Relaxed structures: HfPtPdCu

In HfPtPdCu, every Cu atom was replaced by Zn, Ag or Au. Each began in the structure of HfPtPdCu, and the atoms and the lattice relaxed within its symmetry.

HfPtPdCu (I-4m2), relaxed in BEEF-vdW (VASP):
{"group": "I-4m2", "cell": {"a": 4.038, "c": 7.811}, "sites": [["Cu", "2b", 0, 0, 0.5], ["Hf", "2a", 0, 0, 0], ["Pd", "2d", 0, 0.5, 0.75], ["Pt", "2c", 0, 0.5, 0.25]]}

HfPtPdCu (I-4m2), relaxed in r2SCAN+rVV10 (our DFT code):
{"group": "I-4m2", "cell": {"a": 3.969, "c": 7.708}, "sites": [["Cu", "2b", 0, 0, 0.5], ["Hf", "2a", 0, 0, 0], ["Pd", "2d", 0, 0.5, 0.75], ["Pt", "2c", 0, 0.5, 0.25]]}

HfPtPdZn (I-4m2), relaxed in AM05 (VASP):
{"group": "I-4m2", "cell": {"a": 4.025, "c": 7.629}, "sites": [["Hf", "2a", 0, 0, 0], ["Pd", "2d", 0, 0.5, 0.75], ["Pt", "2c", 0, 0.5, 0.25], ["Zn", "2b", 0, 0, 0.5]]}

HfPtPdZn (I-4m2), relaxed in r2SCAN+rVV10 (our DFT code):
{"group": "I-4m2", "cell": {"a": 4.052, "c": 7.63}, "sites": [["Hf", "2a", 0, 0, 0], ["Pd", "2d", 0, 0.5, 0.75], ["Pt", "2c", 0, 0.5, 0.25], ["Zn", "2b", 0, 0, 0.5]]}

HfPtPdZn (I-4m2), relaxed in HSE06 (our DFT code):
{"group": "I-4m2", "cell": {"a": 4.084, "c": 7.64}, "sites": [["Hf", "2a", 0, 0, 0], ["Pd", "2d", 0, 0.5, 0.75], ["Pt", "2c", 0, 0.5, 0.25], ["Zn", "2b", 0, 0, 0.5]]}

HfPtPdAg (I-4m2), relaxed in PBEsol (our DFT code):
{"group": "I-4m2", "cell": {"a": 4.058, "c": 7.856}, "sites": [["Ag", "2b", 0, 0, 0.5], ["Hf", "2a", 0, 0, 0], ["Pd", "2d", 0, 0.5, 0.75], ["Pt", "2c", 0, 0.5, 0.25]]}

HfPtPdAg (I-4m2), relaxed in AM05 (VASP):
{"group": "I-4m2", "cell": {"a": 4.046, "c": 7.833}, "sites": [["Ag", "2b", 0, 0, 0.5], ["Hf", "2a", 0, 0, 0], ["Pd", "2d", 0, 0.5, 0.75], ["Pt", "2c", 0, 0.5, 0.25]]}

HfPtPdAg (I-4m2), relaxed in r2SCAN+rVV10 (our DFT code):
{"group": "I-4m2", "cell": {"a": 4.076, "c": 7.848}, "sites": [["Ag", "2b", 0, 0, 0.5], ["Hf", "2a", 0, 0, 0], ["Pd", "2d", 0, 0.5, 0.75], ["Pt", "2c", 0, 0.5, 0.25]]}

HfPtPdAg (I-4m2), relaxed in HSE06 (our DFT code):
{"group": "I-4m2", "cell": {"a": 4.104, "c": 7.859}, "sites": [["Ag", "2b", 0, 0, 0.5], ["Hf", "2a", 0, 0, 0], ["Pd", "2d", 0, 0.5, 0.75], ["Pt", "2c", 0, 0.5, 0.25]]}

HfPtPdAu (I-4m2), relaxed in PBEsol (our DFT code):
{"group": "I-4m2", "cell": {"a": 4.03, "c": 8.007}, "sites": [["Au", "2b", 0, 0, 0.5], ["Hf", "2a", 0, 0, 0], ["Pd", "2d", 0, 0.5, 0.75], ["Pt", "2c", 0, 0.5, 0.25]]}

HfPtPdAu (I-4m2), relaxed in BEEF-vdW (VASP):
{"group": "I-4m2", "cell": {"a": 4.109, "c": 8.131}, "sites": [["Au", "2b", 0, 0, 0.5], ["Hf", "2a", 0, 0, 0], ["Pd", "2d", 0, 0.5, 0.75], ["Pt", "2c", 0, 0.5, 0.25]]}

HfPtPdAu (I-4m2), relaxed in AM05 (VASP):
{"group": "I-4m2", "cell": {"a": 4.017, "c": 7.983}, "sites": [["Au", "2b", 0, 0, 0.5], ["Hf", "2a", 0, 0, 0], ["Pd", "2d", 0, 0.5, 0.75], ["Pt", "2c", 0, 0.5, 0.25]]}

HfPtPdAu (I-4m2), relaxed in r2SCAN+rVV10 (our DFT code):
{"group": "I-4m2", "cell": {"a": 4.04, "c": 8.019}, "sites": [["Au", "2b", 0, 0, 0.5], ["Hf", "2a", 0, 0, 0], ["Pd", "2d", 0, 0.5, 0.75], ["Pt", "2c", 0, 0.5, 0.25]]}

HfPtPdAu (I-4m2), relaxed in HSE06 (our DFT code):
{"group": "I-4m2", "cell": {"a": 4.062, "c": 8.028}, "sites": [["Au", "2b", 0, 0, 0.5], ["Hf", "2a", 0, 0, 0], ["Pd", "2d", 0, 0.5, 0.75], ["Pt", "2c", 0, 0.5, 0.25]]}

HfPtPdAu (I-4m2), held on the lattice of HfPtPdCu, relaxed in r2SCAN (our DFT code):
{"group": "I-4m2", "cell": {"a": 3.986, "c": 7.731}, "sites": [["Au", "2b", 0, 0, 0.5], ["Hf", "2a", 0, 0, 0], ["Pd", "2d", 0, 0.5, 0.75], ["Pt", "2c", 0, 0.5, 0.25]]}

HfPtPdAu (I-4m2), held on the lattice of HfPtPdCu, relaxed in PBEsol (our DFT code):
{"group": "I-4m2", "cell": {"a": 3.955, "c": 7.718}, "sites": [["Au", "2b", 0, 0, 0.5], ["Hf", "2a", 0, 0, 0], ["Pd", "2d", 0, 0.5, 0.75], ["Pt", "2c", 0, 0.5, 0.25]]}

HfPtPdAu (I-4m2), held on the lattice of HfPtPdCu, relaxed in AM05 (VASP):
{"group": "I-4m2", "cell": {"a": 3.947, "c": 7.689}, "sites": [["Au", "2b", 0, 0, 0.5], ["Hf", "2a", 0, 0, 0], ["Pd", "2d", 0, 0.5, 0.75], ["Pt", "2c", 0, 0.5, 0.25]]}

HfPtPdAu (I-4m2), held on the lattice of HfPtPdCu, relaxed in r2SCAN+rVV10 (our DFT code):
{"group": "I-4m2", "cell": {"a": 3.969, "c": 7.708}, "sites": [["Au", "2b", 0, 0, 0.5], ["Hf", "2a", 0, 0, 0], ["Pd", "2d", 0, 0.5, 0.75], ["Pt", "2c", 0, 0.5, 0.25]]}

HfPtPdAu (I-4m2), held on the lattice of HfPtPdCu, relaxed in HSE06 (our DFT code):
{"group": "I-4m2", "cell": {"a": 4.0, "c": 7.723}, "sites": [["Au", "2b", 0, 0, 0.5], ["Hf", "2a", 0, 0, 0], ["Pd", "2d", 0, 0.5, 0.75], ["Pt", "2c", 0, 0.5, 0.25]]}
